Relaxed structures: Ti3AgCu4

One point defect at a time was put into Ti3AgCu4: Ti vacancy (next to 2 Ag, 7 Cu and 3 Ti); Cu vacancy (next to 4 Cu and 8 Ti); Cu vacancy (next to 4 Ag, 6 Cu and 2 Ti). The perfect cell has 32 atoms. Its lattice was held, and the atoms relaxed.

A neutral Ti vacancy (next to 2 Ag, 7 Cu and 3 Ti) in Ti3AgCu4 (Pmm2), 32-atom cell, relaxed in r2SCAN:
31
Lattice="-5.2872 0 -4.7455 5.2872 0 -4.7455 0 -8.9878 0" pbc="T T T"
Ti 0 -6.992 -7.596
Cu 0 -0.869 -6.703
Cu -2.466 -8.987 -6.523
Cu 2.466 -8.987 -6.523
Ti 0 -4.272 -6.143
Ti -2.764 -4.44 -6.013
Ti 2.764 -4.44 -6.013
Cu -4.01 -6.7 -5.481
Cu 4.01 -6.7 -5.481
Cu -1.368 -6.549 -5.441
Cu 1.368 -6.549 -5.441
Cu -1.555 -2.275 -5.379
Cu 1.555 -2.275 -5.379
Ag -1.325 -8.938 -4.161
Ag 1.325 -8.938 -4.161
Ag -3.973 -0.032 -4.238
Ag 3.973 -0.032 -4.238
Cu -1.392 -4.375 -3.802
Cu 1.392 -4.375 -3.802
Cu -4.049 -4.726 -3.699
Cu 4.049 -4.726 -3.699
Ti 0 -2.291 -3.344
Ti 0 -6.528 -3.17
Ti -3.16 -2.405 -3.208
Ti 3.16 -2.405 -3.208
Ti -2.617 -6.696 -3.094
Ti 2.617 -6.696 -3.094
Cu 0 -8.849 -1.806
Ti 0 -4.36 -1.222
Cu -1.316 -2.039 -1.182
Cu 1.316 -2.039 -1.182

A neutral Ti vacancy (next to 2 Ag, 7 Cu and 3 Ti) in Ti3AgCu4 (Pmm2), 32-atom cell, relaxed in PBEsol:
31
Lattice="-5.246 0 -4.7136 5.246 0 -4.7136 0 -8.9264 0" pbc="T T T"
Ti 0 -6.897 -7.607
Cu 0 -0.788 -6.613
Cu -2.495 -8.916 -6.463
Cu 2.495 -8.916 -6.463
Ti 0 -4.247 -6.122
Ti -2.72 -4.42 -6.003
Ti 2.72 -4.42 -6.003
Cu -3.951 -2.069 -5.812
Cu 3.951 -2.069 -5.812
Cu -3.969 -6.666 -5.462
Cu 3.969 -6.666 -5.462
Cu -1.343 -6.524 -5.429
Cu 1.343 -6.524 -5.429
Cu -1.524 -2.262 -5.33
Cu 1.524 -2.262 -5.33
Ag -3.942 -0.029 -4.18
Ag 3.942 -0.029 -4.18
Ag -1.313 -8.878 -4.131
Ag 1.313 -8.878 -4.131
Cu -1.367 -4.356 -3.79
Cu 1.367 -4.356 -3.79
Cu -4.006 -4.657 -3.711
Cu 4.006 -4.657 -3.711
Ti 0 -2.257 -3.285
Ti 0 -6.514 -3.156
Ti -3.096 -2.363 -3.159
Ti 3.096 -2.363 -3.159
Ti -2.601 -6.649 -3.098
Ti 2.601 -6.649 -3.098
Cu 0 -8.814 -1.775
Ti 0 -4.365 -1.253

A neutral Cu vacancy (next to 4 Cu and 8 Ti) in Ti3AgCu4 (Pmm2), 32-atom cell, relaxed in r2SCAN:
{"group": "Amm2", "cell": {"a": 8.988, "b": 10.574, "c": 9.491}, "sites": [["Ag", "2a", 0, 0, 0.0558], ["Ag", "2a", 0, 0, 0.5626], ["Ag", "4d", 0, 0.2492, 0.0585], ["Cu", "2b", 0.5, 0, 0.5228], ["Cu", "4c", 0.2414, 0, 0.2187], ["Cu", "4c", 0.254, 0, 0.7132], ["Cu", "4d", 0, 0.1238, 0.3049], ["Cu", "4d", 0, 0.1263, 0.8068], ["Cu", "4e", 0.5, 0.2391, 0.5211], ["Cu", "8f", 0.2471, 0.2488, 0.7144], ["Ti", "4e", 0.5, 0.1188, 0.2448], ["Ti", "4e", 0.5, 0.1307, 0.76], ["Ti", "8f", 0.2587, 0.1298, 0.4598], ["Ti", "8f", 0.2671, 0.1191, 0.9694]]}

A neutral Cu vacancy (next to 4 Cu and 8 Ti) in Ti3AgCu4 (Pmm2), 32-atom cell, relaxed in PBEsol:
{"group": "Amm2", "cell": {"a": 8.926, "b": 10.492, "c": 9.427}, "sites": [["Ag", "2a", 0, 0, 0.0549], ["Ag", "2a", 0, 0, 0.5607], ["Ag", "4d", 0, 0.2493, 0.0572], ["Cu", "2b", 0.5, 0, 0.5246], ["Cu", "4c", 0.241, 0, 0.2183], ["Cu", "4c", 0.2533, 0, 0.713], ["Cu", "4d", 0, 0.1244, 0.3039], ["Cu", "4d", 0, 0.1259, 0.8055], ["Cu", "4e", 0.5, 0.2394, 0.5229], ["Cu", "8f", 0.2472, 0.2487, 0.714], ["Ti", "4e", 0.5, 0.1189, 0.2466], ["Ti", "4e", 0.5, 0.1304, 0.7631], ["Ti", "8f", 0.2583, 0.1295, 0.4596], ["Ti", "8f", 0.2659, 0.1196, 0.969]]}

A neutral Cu vacancy (next to 4 Ag, 6 Cu and 2 Ti) in Ti3AgCu4 (Pmm2), 32-atom cell, relaxed in r2SCAN:
{"group": "Amm2", "cell": {"a": 8.988, "b": 10.574, "c": 9.491}, "sites": [["Ag", "4d", 0, 0.1237, 0.4444], ["Ag", "4d", 0, 0.126, 0.9401], ["Cu", "2a", 0, 0, 0.1853], ["Cu", "4d", 0, 0.246, 0.6855], ["Cu", "4e", 0.5, 0.1222, 0.8978], ["Cu", "4e", 0.5, 0.1264, 0.4019], ["Cu", "8f", 0.2501, 0.1236, 0.0863], ["Cu", "8f", 0.2566, 0.1283, 0.5827], ["Ti", "2b", 0.5, 0, 0.1363], ["Ti", "2b", 0.5, 0, 0.6388], ["Ti", "4c", 0.2462, 0, 0.8282], ["Ti", "4c", 0.2578, 0, 0.3378], ["Ti", "4e", 0.5, 0.2462, 0.1368], ["Ti", "8f", 0.2564, 0.2487, 0.835]]}

A neutral Cu vacancy (next to 4 Ag, 6 Cu and 2 Ti) in Ti3AgCu4 (Pmm2), 32-atom cell, relaxed in PBEsol:
{"group": "Amm2", "cell": {"a": 8.926, "b": 10.492, "c": 9.427}, "sites": [["Ag", "4d", 0, 0.1237, 0.4423], ["Ag", "4d", 0, 0.1261, 0.9396], ["Cu", "2a", 0, 0, 0.1844], ["Cu", "4d", 0, 0.2446, 0.6845], ["Cu", "4e", 0.5, 0.1224, 0.8991], ["Cu", "4e", 0.5, 0.1262, 0.4028], ["Cu", "8f", 0.2503, 0.1237, 0.086], ["Cu", "8f", 0.2558, 0.128, 0.5824], ["Ti", "2b", 0.5, 0, 0.1382], ["Ti", "2b", 0.5, 0, 0.6412], ["Ti", "4c", 0.2451, 0, 0.8278], ["Ti", "4c", 0.257, 0, 0.3375], ["Ti", "4e", 0.5, 0.247, 0.1389], ["Ti", "8f", 0.2558, 0.2486, 0.8349]]}
